Relaxed structures: Cu2GeSe3

Films of Cu2GeSe3 were cut with (010), (100) or (110) faces. Each has the bulk's composition, and bare surfaces. Indices refer to the conventional cell of the ordered crystal (Cmc21). The in-plane lattice was held at the bulk's, and all atoms relaxed.

Cu2GeSe3 (Cmc21), relaxed in r2SCAN+D3(BJ)-ATM:
{"group": "Cmc2_1", "cell": {"a": 11.673, "b": 6.76, "c": 6.469}, "sites": [["Cu", "8b", 0.1655, 0.1649, 0.4999], ["Ge", "4a", 0, 0.3266, 0.9772], ["Se", "4a", 0, 0.3279, 0.3625], ["Se", "8b", 0.1689, 0.1668, 0.8688]]}

The (010) surface of Cu2GeSe3 (Cmc21), 10.1 Å film, relaxed in HSE06:
36
Lattice="6.5082 0 0 0 11.8018 0 0 0 20.8904" pbc="T T F"
Se 4.219 5.901 6.273
Se 3.986 1.937 6.377
Se 3.986 9.865 6.377
Cu 6.208 2.056 7.087
Ge 6.315 5.901 7.113
Cu 6.208 9.746 7.087
Ge 3.447 0 7.542
Se 1.003 3.969 7.5
Se 1.003 7.833 7.5
Se 0.9 0 7.62
Cu 3.489 3.983 7.58
Cu 3.489 7.819 7.58
Cu 0.064 3.943 9.778
Cu 0.064 7.859 9.778
Ge 0.185 0 9.94
Se 4.214 0 9.888
Se 4.144 3.923 9.914
Se 4.144 7.879 9.914
Se 0.89 1.978 10.977
Se 0.96 5.901 11.002
Ge 3.439 5.901 10.95
Se 0.89 9.824 10.977
Cu 3.318 1.958 11.113
Cu 3.318 9.844 11.113
Cu 0.235 1.918 13.31
Ge 0.193 5.901 13.348
Se 4.154 5.901 13.27
Cu 0.235 9.884 13.31
Se 4.257 1.932 13.39
Se 4.257 9.87 13.39
Ge 3.061 0 13.777
Cu 2.954 3.845 13.804
Cu 2.954 7.957 13.804
Se 0.732 3.964 14.514
Se 0.732 7.838 14.514
Se 0.965 0 14.617

The (010) surface of Cu2GeSe3 (Cmc21), 10.1 Å film, relaxed in PBEsol:
36
Lattice="6.4531 0 0 0 11.6554 0 0 0 20.8904" pbc="T T F"
Se 3.987 1.954 6.45
Se 3.987 9.701 6.45
Se 4.163 5.828 6.469
Cu 6.142 2.06 7.248
Cu 6.142 9.595 7.248
Se 1.082 3.879 7.476
Ge 6.2 5.828 7.544
Se 1.082 7.776 7.476
Se 0.822 0 7.572
Ge 3.379 0 7.607
Cu 3.48 3.903 7.688
Cu 3.48 7.753 7.688
Cu 0.036 3.939 9.642
Cu 0.036 7.716 9.642
Ge 0.176 0 9.933
Se 4.141 0 9.978
Se 4.126 3.79 9.962
Se 4.126 7.866 9.962
Se 0.9 2.038 10.929
Se 0.915 5.828 10.913
Se 0.9 9.617 10.929
Ge 3.402 5.828 10.957
Cu 3.262 1.889 11.249
Cu 3.262 9.767 11.249
Cu 0.254 1.925 13.202
Cu 0.254 9.73 13.202
Ge 2.973 0 13.346
Ge 0.152 5.828 13.283
Se 4.049 5.828 13.319
Se 4.308 1.948 13.415
Se 4.308 9.707 13.415
Cu 2.915 3.767 13.643
Cu 2.915 7.888 13.643
Se 0.937 0 14.421
Se 0.76 3.874 14.44
Se 0.76 7.782 14.44

The (010) surface of Cu2GeSe3 (Cmc21), 10.1 Å film, relaxed in r2SCAN:
36
Lattice="6.4964 0 0 0 11.7271 0 0 0 20.8904" pbc="T T F"
Se 4.013 1.951 6.419
Se 4.199 5.864 6.419
Se 4.013 9.776 6.419
Cu 6.197 2.057 7.17
Cu 6.197 9.67 7.17
Ge 6.265 5.864 7.401
Se 1.058 3.913 7.47
Se 1.058 7.814 7.47
Se 0.856 0 7.579
Ge 3.417 0 7.568
Cu 3.489 3.925 7.651
Cu 3.489 7.802 7.651
Cu 0.036 3.96 9.668
Cu 0.036 7.767 9.668
Ge 0.174 0 9.933
Se 4.184 0 9.939
Se 4.143 3.845 9.952
Se 4.143 7.882 9.952
Se 0.894 2.018 10.938
Se 0.894 9.709 10.938
Se 0.935 5.864 10.951
Ge 3.423 5.864 10.957
Cu 3.284 1.903 11.223
Cu 3.284 9.824 11.223
Cu 0.241 1.939 13.239
Cu 0.241 9.788 13.239
Ge 0.169 5.864 13.323
Se 4.104 5.864 13.311
Se 4.306 1.95 13.42
Se 4.306 9.777 13.42
Ge 3.016 0 13.489
Cu 2.949 3.807 13.72
Cu 2.949 7.92 13.72
Se 0.951 0 14.471
Se 0.764 3.912 14.472
Se 0.764 7.815 14.472

The (010) surface of Cu2GeSe3 (Cmc21), 10.1 Å film, relaxed in r2SCAN+D3(BJ)-ATM:
36
Lattice="6.4676 0 0 0 11.6768 0 0 0 20.8904" pbc="T T F"
Se 3.988 1.939 6.413
Se 4.167 5.838 6.359
Se 3.988 9.738 6.413
Cu 6.163 2.043 7.184
Cu 6.163 9.634 7.184
Ge 6.252 5.838 7.273
Se 1.043 3.895 7.514
Se 1.043 7.782 7.514
Se 0.852 0 7.602
Ge 3.402 0 7.579
Cu 3.476 3.919 7.632
Cu 3.476 7.758 7.632
Cu 0.054 3.911 9.731
Cu 0.054 7.766 9.731
Se 4.158 0 9.945
Se 4.131 3.838 9.922
Se 4.131 7.839 9.922
Ge 0.173 0 9.951
Se 0.924 5.838 10.946
Ge 3.407 5.838 10.94
Se 0.897 2 10.969
Se 0.897 9.677 10.969
Cu 3.288 1.927 11.159
Cu 3.288 9.749 11.159
Cu 0.242 1.92 13.259
Ge 0.169 5.838 13.311
Se 4.086 5.838 13.288
Cu 0.242 9.757 13.259
Se 4.276 1.943 13.376
Se 4.276 9.733 13.376
Ge 3.018 0 13.617
Cu 2.929 3.796 13.707
Cu 2.929 7.881 13.707
Se 0.933 0 14.532
Se 0.754 3.899 14.477
Se 0.754 7.777 14.477

The (100) surface of Cu2GeSe3 (Cmc21), 11.7 Å film, relaxed in r2SCAN+D3(BJ)-ATM:
24
Lattice="6.7585 0 0 0 6.4676 0 0 0 22.8044" pbc="T T F"
Se 4.605 0.845 6.447
Se 2.154 4.079 6.447
Cu 4.139 3.024 7.12
Cu 2.62 6.258 7.12
Ge 5.569 0.213 8.477
Se 1.136 0.956 8.507
Ge 1.189 3.447 8.477
Se 5.622 4.19 8.507
Cu 2.272 0.037 10.406
Cu 4.487 3.271 10.406
Se 4.505 0.893 10.471
Se 2.254 4.126 10.471
Se 1.126 0.893 12.334
Se 5.633 4.126 12.334
Cu 5.651 0.037 12.399
Cu 1.108 3.271 12.399
Ge 2.19 0.213 14.327
Se 4.516 0.956 14.297
Ge 4.568 3.447 14.327
Se 2.243 4.19 14.297
Cu 0.76 3.024 15.685
Cu 5.999 6.258 15.685
Se 1.226 0.845 16.357
Se 5.533 4.079 16.357

The (110) surface of Cu2GeSe3 (Cmc21), 11.7 Å film, relaxed in HSE06:
24
Lattice="6.8204 0 0 0 6.5082 0 0 0 22.7507" pbc="T T F"
Se 4.716 4.238 6.231
Se 2.344 0.885 6.349
Ge 4.25 6.335 7
Cu 2.804 3.116 7.051
Cu 5.522 3.334 8.323
Cu 1.222 6.504 8.334
Se 5.752 0.913 8.375
Se 1.091 4.091 8.442
Cu 4.564 0.051 10.339
Se 2.268 0.978 10.378
Ge 2.264 3.467 10.369
Se 4.511 4.134 10.41
Se 5.693 0.88 12.341
Ge 1.119 0.213 12.381
Cu 5.639 3.305 12.412
Se 1.115 4.232 12.373
Se 2.292 0.837 14.309
Cu 4.681 0.08 14.428
Cu 2.161 3.25 14.417
Se 4.451 4.167 14.376
Cu 0.579 6.37 15.7
Ge 5.953 3.081 15.75
Se 1.038 4.139 16.401
Se 5.487 0.984 16.52

The (110) surface of Cu2GeSe3 (Cmc21), 11.7 Å film, relaxed in PBEsol:
24
Lattice="6.7327 0 0 0 6.4531 0 0 0 22.7507" pbc="T T F"
Se 2.325 0.927 6.412
Se 4.663 4.23 6.469
Cu 2.835 3.044 7.167
Ge 4.07 6.253 7.46
Se 5.866 0.971 8.44
Se 1.101 4.083 8.417
Cu 1.359 6.429 8.37
Cu 5.533 3.304 8.456
Cu 4.525 0.007 10.171
Se 2.289 0.941 10.379
Ge 2.287 3.435 10.366
Se 4.572 4.098 10.498
Se 5.5 0.872 12.252
Ge 1.052 0.209 12.385
Se 1.05 4.168 12.371
Cu 5.547 3.234 12.58
Cu 4.539 0.078 14.295
Se 2.238 0.856 14.334
Se 4.206 4.198 14.31
Cu 1.98 3.202 14.38
Ge 6.002 3.027 15.29
Cu 0.504 6.27 15.583
Se 5.409 1.004 16.281
Se 1.014 4.153 16.339

The (110) surface of Cu2GeSe3 (Cmc21), 11.7 Å film, relaxed in r2SCAN:
24
Lattice="6.7754 0 0 0 6.4964 0 0 0 22.7507" pbc="T T F"
Se 4.662 4.221 6.34
Se 2.314 0.918 6.375
Cu 2.786 3.09 7.114
Ge 4.18 6.323 7.147
Cu 1.276 6.491 8.346
Se 5.782 0.943 8.415
Cu 5.522 3.325 8.38
Se 1.08 4.109 8.435
Cu 4.541 0.028 10.277
Se 2.281 0.949 10.358
Ge 2.267 3.45 10.371
Se 4.532 4.13 10.443
Se 5.604 0.882 12.308
Ge 1.094 0.202 12.379
Se 1.079 4.197 12.393
Cu 5.595 3.277 12.474
Se 2.281 0.861 14.316
Se 4.353 4.191 14.336
Cu 4.614 0.076 14.37
Cu 2.085 3.243 14.405
Ge 5.955 3.075 15.604
Cu 0.575 6.338 15.636
Se 5.474 0.973 16.411
Se 1.046 4.166 16.376

The (110) surface of Cu2GeSe3 (Cmc21), 11.7 Å film, relaxed in r2SCAN+D3(BJ)-ATM:
24
Lattice="6.7458 0 0 0 6.4676 0 0 0 22.7507" pbc="T T F"
Se 4.65 4.179 6.312
Se 2.285 0.906 6.4
Cu 2.771 3.079 7.14
Ge 4.195 6.3 7.07
Cu 1.227 0.005 8.378
Se 5.726 0.93 8.434
Cu 5.478 3.307 8.375
Se 1.06 4.093 8.442
Cu 4.517 0.04 10.328
Se 2.271 0.944 10.356
Ge 2.246 3.436 10.372
Se 4.504 4.121 10.429
Se 5.588 0.887 12.322
Ge 1.1 0.202 12.379
Cu 5.575 3.274 12.423
Se 1.075 4.178 12.395
Se 2.286 0.859 14.309
Se 4.366 4.164 14.317
Cu 4.613 0.073 14.376
Cu 2.119 3.239 14.373
Cu 0.574 6.313 15.611
Ge 5.897 3.066 15.681
Se 5.442 0.945 16.438
Se 1.061 4.139 16.35
